Relaxed structures: Ge5S2SeTe2

One point defect at a time was put into Ge5S2SeTe2: Ge vacancy (site 4 of 5); Ge-on-Se antisite. The perfect cell has 50 atoms. Its lattice was held, and the atoms relaxed.

Ge5S2SeTe2 (P1), relaxed in PBEsol:
50
Lattice="-0.3435 -7.9098 4.121 0.687 -3.9549 -8.242 14.391 1.9774 -0.091" pbc="T T T"
Ge 6.245 -3.954 -7.296
Te 9.039 -3.959 -7.295
Ge 11.946 -3.948 -6.582
Te 14.806 -3.948 -6.448
Ge 3.404 -5.93 -5.621
Se 6.051 -5.931 -5.539
Se 6.051 -1.976 -5.539
Ge 9.21 -5.943 -5.099
Ge 9.21 -1.988 -5.099
S 11.655 -5.941 -5.001
S 11.655 -1.986 -5.001
Ge 0.636 -7.909 -4.139
Ge 0.636 -3.954 -4.139
S 3.074 -7.907 -4.018
S 3.074 -3.952 -4.018
Ge 5.902 -7.909 -3.175
Te 8.695 -7.914 -3.174
Ge 5.902 -3.954 -3.175
Te 8.695 -3.959 -3.174
Ge 11.602 -7.903 -2.461
Ge 11.602 -3.948 -2.461
Ge 11.602 0.007 -2.461
Te 14.463 -7.903 -2.327
Te 14.463 -3.948 -2.327
Te 14.463 0.007 -2.327
Ge 3.06 -9.884 -1.5
Ge 3.06 -5.93 -1.5
Ge 3.06 -1.975 -1.5
Se 5.708 -5.931 -1.418
Se 5.708 -1.976 -1.418
Ge 8.867 -5.943 -0.978
Ge 8.867 -1.988 -0.978
S 11.312 -5.941 -0.88
S 11.312 -1.986 -0.88
Ge 0.292 -7.909 -0.018
Ge 0.292 -3.954 -0.018
Ge 0.292 0.001 -0.018
S 2.731 -7.907 0.103
S 2.731 -3.952 0.103
S 2.731 0.003 0.103
Ge 5.558 -7.909 0.946
Te 8.352 -7.914 0.947
Ge 5.558 -3.954 0.946
Te 8.352 -3.959 0.947
Ge 11.259 -3.948 1.66
Te 14.119 -3.948 1.794
Ge 2.717 -5.93 2.621
Se 5.364 -5.931 2.703
Ge 8.523 -5.943 3.143
S 10.968 -5.941 3.241

A neutral Ge vacancy (site 4 of 5) in Ge5S2SeTe2 (P1), 50-atom cell, relaxed in PBEsol (doubtful: the result may have an error that comes from the set-up or the analysis):
49
Lattice="-0.3435 -7.9098 4.121 0.687 -3.9549 -8.242 14.391 1.9774 -0.091" pbc="T T T"
Ge 6.302 -3.953 -7.263
Te 9.105 -3.896 -7.192
Te 14.908 -3.978 -6.494
Ge 12.011 -3.947 -6.391
Se 6.027 -1.969 -5.57
Ge 3.434 -5.859 -5.545
Se 6.129 -5.921 -5.523
Ge 9.171 -5.971 -4.977
S 11.675 -5.971 -4.914
S 12.036 -2.044 -4.769
Ge 14.496 -1.986 -4.319
Ge 0.647 -7.881 -4.185
S 3.08 -7.888 -4.034
S 3.134 -4.006 -3.939
Ge 5.926 -7.893 -3.172
Ge 5.853 -3.952 -3.213
Te 8.726 -3.899 -3.214
Te 8.712 -8.011 -3.106
Ge 11.539 0.029 -2.465
Te 14.484 -7.882 -2.359
Ge 11.525 -3.904 -2.444
Te 14.409 0.003 -2.36
Ge 11.61 -7.971 -2.308
Te 14.418 -3.982 -2.338
Ge 3.05 -5.864 -1.603
Ge 3.054 -1.962 -1.597
Ge 3.079 -9.968 -1.424
Se 5.684 -5.902 -1.444
Se 5.681 -1.974 -1.444
Ge 8.824 -5.912 -1.11
Ge 8.84 -1.878 -0.955
S 11.277 -5.978 -0.867
S 11.281 -1.962 -0.858
Ge 0.304 -3.971 -0.106
Ge 0.351 -7.922 -0.021
S 2.725 -3.95 0.003
S 2.754 -7.94 0.108
S 2.737 0.036 0.053
Te 8.36 -8.02 0.858
Te 8.366 -3.95 0.949
Ge 5.576 -3.933 0.94
Ge 5.575 -7.896 0.965
Ge 11.231 -3.936 1.694
Te 14.141 -3.943 1.772
Ge 2.718 -5.915 2.59
Se 5.372 -5.914 2.682
Ge 8.481 -6.042 3.021
S 10.927 -5.942 3.205
Ge -0.027 -7.876 4.09

A neutral Ge-on-Se antisite in Ge5S2SeTe2 (P1), 50-atom cell, relaxed in PBEsol (doubtful: the result may have an error that comes from the set-up or the analysis):
50
Lattice="-0.3435 -7.9098 4.121 0.687 -3.9549 -8.242 14.391 1.9774 -0.091" pbc="T T T"
Ge 1.11 -3.94 -8.221
Te 9.121 -3.949 -7.273
Ge 6.276 -3.928 -7.246
Te 14.908 -3.985 -6.449
Ge 12.023 -3.922 -6.446
Ge 3.44 -5.885 -5.573
Se 6.113 -5.941 -5.601
Ge 5.993 -1.99 -5.528
Ge 9.204 -5.936 -5.086
Ge 8.491 -1.997 -5.124
S 11.673 -5.939 -4.999
S 11.977 -2.083 -4.778
Ge 14.733 -1.991 -4.227
Ge 0.73 -7.874 -4.115
S 3.172 -7.861 -3.998
S 3.042 -4.008 -3.92
Ge 5.775 -3.793 -3.355
Te 8.65 -3.967 -3.203
Ge 5.884 -7.929 -3.115
Te 8.782 -7.946 -3.139
Ge 11.571 -3.766 -2.594
Ge 11.566 0.101 -2.576
Ge 11.645 -8.012 -2.272
Te 14.55 -7.899 -2.311
Te 14.41 -3.98 -2.31
Te 14.409 -0.009 -2.299
Ge 3.067 -1.955 -1.561
Ge 3.085 -5.916 -1.527
Se 5.663 -5.946 -1.454
Se 5.67 -1.958 -1.528
Ge 3.049 -9.945 -1.327
Ge 8.951 -5.954 -0.979
Ge 8.85 -1.954 -0.995
S 11.263 -1.945 -0.971
S 11.356 -6.056 -0.814
Ge 0.341 -4.004 -0.011
Ge 0.292 -7.943 0.057
S 2.765 -3.986 0.088
S 2.844 0 0.075
S 2.735 -7.978 0.197
Ge 5.495 -7.924 0.785
Te 8.33 -7.915 0.897
Ge 5.546 -3.958 0.884
Te 8.396 -3.97 0.906
Ge 11.254 -3.92 1.625
Te 14.152 -3.977 1.828
Ge 2.783 -5.902 2.605
Se 5.385 -5.916 2.61
Ge 8.499 -5.925 3.137
S 10.936 -5.894 3.16
